Computed properties of Pb2HgSn3Se6 (C2/m)

This crystal was built from Pb2CdSn3S6 (C2/m; itself made from PbSnS2 by substitution) by replacing S by Se, then replacing Cd by Hg.

How was it computed?
Structure relaxed by r2SCAN in our DFT code. Also run on that structure: the hybrid HSE06 (VASP). Relaxed separately: PBEsol (our DFT code).

Computing times, on virtual CPUs of a shared AMD EPYC server
Method | k-points | One run
r2SCAN (our DFT code) | 6×3×6 | 2.5 min on 1 CPU
PBEsol (our DFT code) | 6×3×6 | 96 s on 1 CPU
rSCAN (VASP) | 6×3×6 | not given
MN15-L (VASP) | 6×3×6 | not given
r2SCAN0 (VASP) | 3×2×3 | not given
HSE06 (VASP) | 3×2×3 | not given
One run is the wall time to compute the 12-atom cell from scratch, at fixed geometry with those k-points, plus any analysis of its bands, orbitals and charges, which differs between methods.

Spin-orbit coupling is left out of the properties listed below, though the crystal holds Hg and Pb.

Where are the atoms?
The crystal is monoclinic (C2/m). Its primitive cell in extended XYZ format, in Å:
12
Lattice="0 4.3336 0 -2.1659 0 8.4706 9.2729 -2.1668 -0.2299" pbc="T T T"
Se -0.372 2.167 2.025
Se 2.901 0 0.73
Se 4.206 2.167 7.511
Se 7.479 0 6.216
Se 1.45 0 4.806
Se 5.657 2.167 3.435
Hg -1.083 0 4.235
Sn 4.854 0 5.532
Sn 2.253 2.167 2.709
Sn 0 0 0
Pb 1.225 2.167 6.944
Pb 5.882 0 1.297

What is known of its stability?
At 0 K, r2SCAN finds it unstable, with imaginary vibration at the zone centre (down to 34i cm⁻¹), though PBEsol finds no imaginary vibration at the zone centre.

What does the calculation predict?
Method | Band gap (eV) | Formation energy (eV/atom) | Volume per atom (Å³) | Bulk modulus (GPa)
r2SCAN | 0.24 | −0.450 | 28.19 | n/a
HSE06 | 0.54 | n/a | n/a | n/a
PBEsol | 0.00 | −0.408 | 26.57 | 38

r2SCAN0 typically makes a semiconductor's gap 0.7 eV too wide. The hybrid r2SCAN0 in the program VASP disagrees on the band gap, giving 1.16 eV. BLYP in the program VASP disagrees on the volume per atom, giving 33.28 Å³.